Relaxed structures: Ge7Si

In Ge7Si, one Si atom in 6 was replaced by P or As. All runs used one cell of 48 atoms, in which the atoms and the lattice relaxed.

Ge7Si (P21/m), relaxed in r2SCAN+rVV10 (our DFT code):
{"group": "P2_1/m", "cell": {"a": 9.47, "b": 3.963, "c": 9.47, "beta": 92.64}, "sites": [["Ge", "2e", 0.073, 0.75, 0.9882], ["Ge", "2e", 0.1729, 0.75, 0.7556], ["Ge", "2e", 0.2355, 0.25, 0.3252], ["Ge", "2e", 0.2589, 0.75, 0.1774], ["Ge", "2e", 0.3213, 0.25, 0.7389], ["Ge", "2e", 0.4264, 0.25, 0.5098], ["Ge", "2e", 0.4905, 0.75, 0.074], ["Si", "2e", 0.01, 0.25, 0.4312]]}

Ge7Si (P21/m), relaxed in LDA (CP2K):
{"group": "P2_1/m", "cell": {"a": 9.367, "b": 3.925, "c": 9.368, "beta": 92.86}, "sites": [["Ge", "2e", 0.0119, 0.25, 0.927], ["Ge", "2e", 0.0739, 0.75, 0.4903], ["Ge", "2e", 0.1774, 0.75, 0.2592], ["Ge", "2e", 0.2439, 0.25, 0.8267], ["Ge", "2e", 0.2613, 0.75, 0.6786], ["Ge", "2e", 0.325, 0.25, 0.2357], ["Ge", "2e", 0.4899, 0.75, 0.5735], ["Si", "2e", 0.431, 0.25, 0.0101]]}

P substituting for Si in Ge7Si (P21/m), 1 in 6, relaxed in r2SCAN (our DFT code):
48
Lattice="-9.4533 0 -0.0009 0.4527 0 -9.4514 0 -12.031 0" pbc="T T T"
Si -4.886 -9.011 -9.359
Si -4.919 -5.013 -9.359
Si -4.886 -1.015 -9.359
Ge 0.3 -11.028 -8.803
Ge 0.313 -7.015 -8.765
Ge 0.313 -3.011 -8.765
Ge -1.943 -11.028 -7.813
Ge -1.939 -7.007 -7.82
Ge -1.939 -3.019 -7.82
Ge -6.029 -9.04 -7.234
Ge -6.033 -5.013 -7.23
Ge -6.029 -0.986 -7.234
Ge -7.452 -11.028 -7.014
Ge -7.422 -7.025 -7.011
Ge -7.422 -3.001 -7.011
Ge -2.189 -9.009 -6.442
Ge -2.156 -5.013 -6.422
Ge -2.189 -1.017 -6.442
Ge -4.384 -9.024 -5.402
Ge -4.371 -5.013 -5.419
Ge -4.384 -1.002 -5.402
Ge -8.535 -11.028 -4.817
Ge -8.527 -7.033 -4.814
Ge -8.527 -2.993 -4.814
Ge -0.494 -9.038 -4.644
Ge -0.46 -5.013 -4.642
Ge -0.494 -0.988 -4.644
Ge -4.645 -11.028 -4.022
Ge -4.63 -7.011 -4.037
Ge -4.63 -3.015 -4.037
Ge -6.854 -11.028 -3.019
Ge -6.838 -7.017 -3.02
Ge -6.838 -3.009 -3.02
Ge -1.559 -5.013 -2.452
Ge -1.574 -9.005 -2.428
Ge -1.574 -1.021 -2.428
Ge -2.959 -11.028 -2.216
Ge -2.968 -7.005 -2.224
Ge -2.968 -3.021 -2.224
Ge -7.039 -9.023 -1.634
Ge -7.059 -5.013 -1.633
Ge -7.039 -1.003 -1.634
Ge -9.294 -9.01 -0.684
Ge -9.306 -5.013 -0.682
Ge -9.294 -1.016 -0.684
P -4.104 -11.028 -0.089
Si -4.078 -7.008 -0.094
Si -4.078 -3.018 -0.094

P substituting for Si in Ge7Si (P21/m), 1 in 6, relaxed in PBEsol (our DFT code):
48
Lattice="-9.4377 0 0.0014 0.4542 0 -9.4363 0 -12.0413 0" pbc="T T T"
Si -4.867 -9.024 -9.34
Si -4.906 -5.017 -9.341
Si -4.867 -1.01 -9.34
Ge 0.297 -11.038 -8.795
Ge 0.313 -7.021 -8.752
Ge 0.313 -3.014 -8.752
Ge -1.944 -11.038 -7.805
Ge -1.937 -7.012 -7.81
Ge -1.937 -3.023 -7.81
Ge -6.019 -9.051 -7.222
Ge -6.024 -5.017 -7.217
Ge -6.019 -0.983 -7.222
Ge -7.441 -11.038 -7.003
Ge -7.404 -7.033 -6.998
Ge -7.404 -3.001 -6.998
Ge -2.187 -9.016 -6.438
Ge -2.149 -5.017 -6.415
Ge -2.187 -1.018 -6.438
Ge -4.377 -9.032 -5.389
Ge -4.361 -5.017 -5.409
Ge -4.377 -1.002 -5.389
Ge -8.522 -11.038 -4.806
Ge -8.513 -7.043 -4.803
Ge -8.513 -2.992 -4.803
Ge -0.496 -9.048 -4.639
Ge -0.454 -5.017 -4.637
Ge -0.496 -0.987 -4.639
Ge -4.636 -11.038 -4.012
Ge -4.621 -7.016 -4.031
Ge -4.621 -3.018 -4.031
Ge -6.844 -11.038 -3.009
Ge -6.826 -7.024 -3.009
Ge -6.826 -3.011 -3.009
Ge -1.572 -9.012 -2.423
Ge -1.556 -5.017 -2.449
Ge -1.572 -1.022 -2.423
Ge -2.951 -11.038 -2.206
Ge -2.962 -7.01 -2.217
Ge -2.962 -3.025 -2.217
Ge -7.02 -9.032 -1.627
Ge -7.045 -5.017 -1.627
Ge -7.02 -1.003 -1.627
Ge -9.274 -9.016 -0.68
Ge -9.29 -5.017 -0.677
Ge -9.274 -1.018 -0.68
P -4.101 -11.038 -0.088
Si -4.077 -7.013 -0.093
Si -4.077 -3.021 -0.093

P substituting for Si in Ge7Si (P21/m), 1 in 6, relaxed in HSE06 (our DFT code):
48
Lattice="-9.4997 0 -0.0072 0.4487 0 -9.4978 0 -11.9915 0" pbc="T T T"
Si -4.924 -8.984 -9.409
Si -4.952 -4.996 -9.407
Si -4.924 -1.009 -9.409
Ge 0.297 -10.992 -8.838
Ge 0.307 -6.991 -8.803
Ge 0.307 -3.001 -8.803
Ge -1.957 -10.992 -7.857
Ge -1.956 -6.985 -7.864
Ge -1.956 -3.008 -7.864
Ge -6.058 -9.009 -7.274
Ge -6.061 -4.996 -7.271
Ge -6.058 -0.984 -7.274
Ge -7.495 -10.992 -7.055
Ge -7.467 -7.001 -7.053
Ge -7.467 -2.991 -7.053
Ge -2.204 -8.979 -6.469
Ge -2.173 -4.996 -6.452
Ge -2.204 -1.014 -6.469
Ge -4.398 -4.996 -5.453
Ge -4.411 -8.992 -5.438
Ge -4.411 -1 -5.438
Ge -8.579 -10.992 -4.846
Ge -8.569 -7.008 -4.844
Ge -8.569 -2.985 -4.844
Ge -0.503 -9.006 -4.666
Ge -0.471 -4.996 -4.665
Ge -0.503 -0.987 -4.666
Ge -4.653 -6.988 -4.056
Ge -4.653 -3.005 -4.056
Ge -4.668 -10.992 -4.043
Ge -6.888 -10.992 -3.044
Ge -6.872 -6.994 -3.045
Ge -6.872 -2.999 -3.045
Ge -1.565 -4.996 -2.461
Ge -1.578 -8.977 -2.439
Ge -1.578 -1.016 -2.439
Ge -2.982 -10.992 -2.233
Ge -2.991 -6.984 -2.236
Ge -2.991 -3.009 -2.236
Ge -7.075 -8.993 -1.643
Ge -7.093 -4.996 -1.641
Ge -7.075 -1 -1.643
Ge -9.34 -8.981 -0.698
Ge -9.351 -4.996 -0.697
Ge -9.34 -1.012 -0.698
P -4.114 -10.992 -0.096
Si -4.095 -6.989 -0.097
Si -4.095 -3.004 -0.097

P substituting for Si in Ge7Si (P21/m), 1 in 6, relaxed in LDA (CP2K):
48
Lattice="-9.3142 0 -0.001 0.446 0 -9.3128 0 -11.87 0" pbc="T T T"
Si -4.818 -8.893 -9.22
Si -4.852 -4.946 -9.221
Si -4.818 -0.999 -9.22
Ge 0.295 -10.881 -8.678
Ge 0.31 -6.921 -8.637
Ge 0.31 -2.971 -8.637
Ge -1.91 -10.881 -7.693
Ge -1.904 -6.913 -7.701
Ge -1.904 -2.979 -7.701
Ge -5.946 -8.922 -7.121
Ge -5.949 -4.946 -7.117
Ge -5.946 -0.97 -7.121
Ge -7.347 -10.881 -6.911
Ge -7.312 -6.932 -6.907
Ge -7.312 -2.96 -6.907
Ge -2.158 -8.888 -6.347
Ge -2.123 -4.946 -6.326
Ge -2.158 -1.004 -6.347
Ge -4.32 -8.903 -5.32
Ge -4.305 -4.946 -5.339
Ge -4.32 -0.989 -5.32
Ge -8.412 -10.881 -4.747
Ge -8.403 -6.941 -4.744
Ge -8.403 -2.951 -4.744
Ge -0.487 -8.919 -4.576
Ge -0.449 -4.946 -4.575
Ge -0.487 -0.973 -4.576
Ge -4.577 -10.881 -3.963
Ge -4.563 -6.917 -3.979
Ge -4.563 -2.975 -3.979
Ge -6.755 -10.881 -2.976
Ge -6.738 -6.924 -2.976
Ge -6.738 -2.968 -2.976
Ge -1.55 -8.884 -2.394
Ge -1.534 -4.946 -2.419
Ge -1.55 -1.007 -2.394
Ge -2.91 -10.881 -2.188
Ge -2.92 -6.911 -2.198
Ge -2.92 -2.981 -2.198
Ge -6.94 -8.904 -1.615
Ge -6.961 -4.946 -1.614
Ge -6.94 -0.988 -1.615
Ge -9.158 -8.889 -0.673
Ge -9.171 -4.946 -0.671
Ge -9.158 -1.003 -0.673
P -4.039 -10.881 -0.089
Si -4.013 -6.914 -0.094
Si -4.013 -2.977 -0.094

As substituting for Si in Ge7Si (P21/m), 1 in 6, relaxed in r2SCAN (our DFT code):
48
Lattice="-9.4781 0 -0.0005 0.4543 0 -9.4734 0 -12.0431 0" pbc="T T T"
Si -4.953 -8.942 -9.374
Si -4.936 -5.018 -9.381
Si -4.953 -1.094 -9.374
Ge 0.328 -11.039 -8.813
Ge 0.311 -7.019 -8.787
Ge 0.311 -3.017 -8.787
Ge -1.887 -11.039 -7.782
Ge -1.943 -7.016 -7.837
Ge -1.943 -3.02 -7.837
Ge -6.054 -9.027 -7.239
Ge -6.049 -5.018 -7.247
Ge -6.054 -1.009 -7.239
Ge -7.45 -11.039 -7.025
Ge -7.454 -7.021 -7.022
Ge -7.454 -3.015 -7.022
Ge -2.179 -9.014 -6.439
Ge -2.167 -5.018 -6.436
Ge -2.179 -1.022 -6.439
Ge -4.392 -9.027 -5.422
Ge -4.385 -5.018 -5.432
Ge -4.392 -1.009 -5.422
Ge -8.545 -11.039 -4.824
Ge -8.551 -7.022 -4.826
Ge -8.551 -3.014 -4.826
Ge -0.475 -9.035 -4.651
Ge -0.475 -1.001 -4.651
Ge -0.477 -5.018 -4.647
Ge -4.658 -11.039 -4.05
Ge -4.643 -7.018 -4.045
Ge -4.643 -3.018 -4.045
Ge -6.861 -11.039 -3.014
Ge -6.86 -7.016 -3.038
Ge -6.86 -3.02 -3.038
Ge -1.571 -5.018 -2.454
Ge -1.566 -9.009 -2.445
Ge -1.566 -1.027 -2.445
Ge -2.932 -11.039 -2.292
Ge -2.98 -7.016 -2.229
Ge -2.98 -3.02 -2.229
Ge -7.076 -9.013 -1.646
Ge -7.077 -5.018 -1.638
Ge -7.076 -1.023 -1.646
Ge -9.326 -9.018 -0.685
Ge -9.332 -5.018 -0.689
Ge -9.326 -1.018 -0.685
As -4.113 -11.039 -0.091
Si -4.088 -7 -0.093
Si -4.088 -3.036 -0.093

As substituting for Si in Ge7Si (P21/m), 1 in 6, relaxed in PBEsol (our DFT code):
48
Lattice="-9.4871 0 -0.0008 0.4544 0 -9.4827 0 -12.0433 0" pbc="T T T"
Si -4.966 -8.954 -9.381
Si -4.946 -5.018 -9.387
Si -4.966 -1.082 -9.381
Ge 0.327 -11.04 -8.823
Ge 0.312 -7.018 -8.796
Ge 0.312 -3.018 -8.796
Ge -1.945 -7.017 -7.851
Ge -1.945 -3.019 -7.851
Ge -1.889 -11.04 -7.791
Ge -6.054 -5.018 -7.251
Ge -6.061 -9.03 -7.241
Ge -6.061 -1.006 -7.241
Ge -7.462 -11.04 -7.029
Ge -7.462 -7.021 -7.028
Ge -7.462 -3.015 -7.028
Ge -2.182 -9.013 -6.449
Ge -2.168 -5.018 -6.449
Ge -2.182 -1.024 -6.449
Ge -4.395 -9.027 -5.425
Ge -4.385 -5.018 -5.436
Ge -4.395 -1.009 -5.425
Ge -8.559 -11.04 -4.827
Ge -8.56 -7.023 -4.829
Ge -8.56 -3.013 -4.829
Ge -0.479 -9.034 -4.657
Ge -0.479 -5.018 -4.655
Ge -0.479 -1.002 -4.657
Ge -4.661 -11.04 -4.055
Ge -4.645 -7.018 -4.049
Ge -4.645 -3.018 -4.049
Ge -6.868 -11.04 -3.023
Ge -6.864 -7.015 -3.042
Ge -6.864 -3.021 -3.042
Ge -1.569 -5.018 -2.458
Ge -1.564 -9.009 -2.446
Ge -1.564 -1.028 -2.446
Ge -2.933 -11.04 -2.293
Ge -2.982 -7.017 -2.228
Ge -2.982 -3.02 -2.228
Ge -7.082 -9.016 -1.653
Ge -7.082 -1.02 -1.653
Ge -7.082 -5.018 -1.64
Ge -9.331 -9.018 -0.685
Ge -9.338 -5.018 -0.69
Ge -9.331 -1.019 -0.685
As -4.116 -11.04 -0.09
Si -4.096 -7.003 -0.093
Si -4.096 -3.033 -0.093

As substituting for Si in Ge7Si (P21/m), 1 in 6, relaxed in r2SCAN+rVV10 (our DFT code):
48
Lattice="-9.444 0 -0.0024 0.4508 0 -9.4396 0 -12.0079 0" pbc="T T T"
Si -4.936 -8.919 -9.342
Si -4.921 -5.003 -9.349
Si -4.936 -1.087 -9.342
Ge 0.324 -11.007 -8.783
Ge 0.309 -6.999 -8.756
Ge 0.309 -3.008 -8.756
Ge -1.883 -11.007 -7.754
Ge -1.937 -6.995 -7.809
Ge -1.937 -3.011 -7.809
Ge -6.035 -9.002 -7.213
Ge -6.03 -5.003 -7.221
Ge -6.035 -1.005 -7.213
Ge -7.426 -11.007 -7.001
Ge -7.428 -7.001 -6.998
Ge -7.428 -3.006 -6.998
Ge -2.173 -8.987 -6.417
Ge -2.159 -5.003 -6.413
Ge -2.173 -1.02 -6.417
Ge -4.378 -9.001 -5.403
Ge -4.37 -5.003 -5.413
Ge -4.378 -1.006 -5.403
Ge -8.516 -11.007 -4.808
Ge -8.522 -7.002 -4.811
Ge -8.522 -3.004 -4.811
Ge -0.475 -9.01 -4.635
Ge -0.475 -5.003 -4.631
Ge -0.475 -0.997 -4.635
Ge -4.642 -11.007 -4.037
Ge -4.627 -6.998 -4.033
Ge -4.627 -3.009 -4.033
Ge -6.839 -11.007 -3.006
Ge -6.836 -6.996 -3.028
Ge -6.836 -3.011 -3.028
Ge -1.562 -8.983 -2.436
Ge -1.565 -5.003 -2.446
Ge -1.562 -1.024 -2.436
Ge -2.921 -11.007 -2.284
Ge -2.968 -6.995 -2.223
Ge -2.968 -3.012 -2.223
Ge -7.051 -8.989 -1.643
Ge -7.053 -5.003 -1.635
Ge -7.051 -1.018 -1.643
Ge -9.293 -8.992 -0.684
Ge -9.299 -5.003 -0.688
Ge -9.293 -1.015 -0.684
As -4.098 -11.007 -0.09
Si -4.072 -6.98 -0.094
Si -4.072 -3.027 -0.094

As substituting for Si in Ge7Si (P21/m), 1 in 6, relaxed in HSE06 (our DFT code):
48
Lattice="-9.5227 0 -0.0026 0.4543 0 -9.5146 0 -12.0109 0" pbc="T T T"
Si -4.984 -8.926 -9.417
Si -4.96 -5.005 -9.423
Si -4.984 -1.083 -9.417
Ge 0.326 -11.01 -8.845
Ge 0.308 -6.999 -8.821
Ge 0.308 -3.01 -8.821
Ge -1.957 -6.998 -7.874
Ge -1.957 -3.011 -7.874
Ge -1.899 -11.01 -7.814
Ge -6.081 -9.002 -7.273
Ge -6.074 -5.005 -7.284
Ge -6.081 -1.007 -7.273
Ge -7.489 -11.01 -7.058
Ge -7.493 -7.001 -7.057
Ge -7.493 -3.008 -7.057
Ge -2.19 -8.987 -6.461
Ge -2.18 -5.005 -6.461
Ge -2.19 -1.022 -6.461
Ge -4.415 -9.001 -5.453
Ge -4.409 -5.005 -5.461
Ge -4.415 -1.008 -5.453
Ge -8.587 -7.002 -4.85
Ge -8.587 -3.007 -4.85
Ge -8.587 -11.01 -4.849
Ge -0.481 -9.007 -4.67
Ge -0.483 -5.005 -4.667
Ge -0.481 -1.002 -4.67
Ge -4.679 -11.01 -4.07
Ge -4.664 -7 -4.061
Ge -4.664 -3.009 -4.061
Ge -6.89 -6.997 -3.055
Ge -6.89 -3.012 -3.055
Ge -6.894 -11.01 -3.036
Ge -1.57 -8.985 -2.456
Ge -1.576 -5.005 -2.463
Ge -1.57 -1.024 -2.456
Ge -2.951 -11.01 -2.306
Ge -2.999 -6.998 -2.239
Ge -2.999 -3.011 -2.239
Ge -7.112 -8.991 -1.65
Ge -7.112 -1.018 -1.65
Ge -7.11 -5.005 -1.641
Ge -9.372 -8.995 -0.692
Ge -9.375 -5.005 -0.698
Ge -9.372 -1.014 -0.692
As -4.122 -11.01 -0.093
Si -4.104 -6.986 -0.095
Si -4.104 -3.023 -0.095

As substituting for Si in Ge7Si (P21/m), 1 in 6, relaxed in LDA (CP2K):
48
Lattice="-9.3363 0 -0.0001 0.4479 0 -9.3318 0 -11.8874 0" pbc="T T T"
Si -4.883 -8.829 -9.233
Si -4.866 -4.953 -9.24
Si -4.883 -1.077 -9.233
Ge 0.324 -10.897 -8.685
Ge 0.309 -6.928 -8.658
Ge 0.309 -2.978 -8.658
Ge -1.855 -10.897 -7.659
Ge -1.907 -6.925 -7.714
Ge -1.907 -2.982 -7.714
Ge -5.97 -8.912 -7.123
Ge -5.963 -4.953 -7.132
Ge -5.97 -0.994 -7.123
Ge -7.341 -10.897 -6.917
Ge -7.342 -6.93 -6.916
Ge -7.342 -2.976 -6.916
Ge -2.147 -8.896 -6.343
Ge -2.133 -4.953 -6.339
Ge -2.147 -1.01 -6.343
Ge -4.326 -8.91 -5.338
Ge -4.318 -4.953 -5.348
Ge -4.326 -0.996 -5.338
Ge -8.42 -10.897 -4.752
Ge -8.424 -6.932 -4.754
Ge -8.424 -2.974 -4.754
Ge -0.466 -8.919 -4.582
Ge -0.466 -4.953 -4.578
Ge -0.466 -0.987 -4.582
Ge -4.589 -10.897 -3.992
Ge -4.574 -6.927 -3.987
Ge -4.574 -2.979 -3.987
Ge -6.76 -10.897 -2.971
Ge -6.757 -6.925 -2.992
Ge -6.757 -2.981 -2.992
Ge -1.543 -8.892 -2.409
Ge -1.546 -4.953 -2.42
Ge -1.543 -1.014 -2.409
Ge -2.882 -10.897 -2.264
Ge -2.929 -6.925 -2.202
Ge -2.929 -2.981 -2.202
Ge -6.976 -8.899 -1.628
Ge -6.977 -4.953 -1.619
Ge -6.976 -1.007 -1.628
Ge -9.188 -8.901 -0.672
Ge -9.194 -4.953 -0.677
Ge -9.188 -1.005 -0.672
As -4.046 -10.897 -0.09
Si -4.02 -6.908 -0.093
Si -4.02 -2.998 -0.093
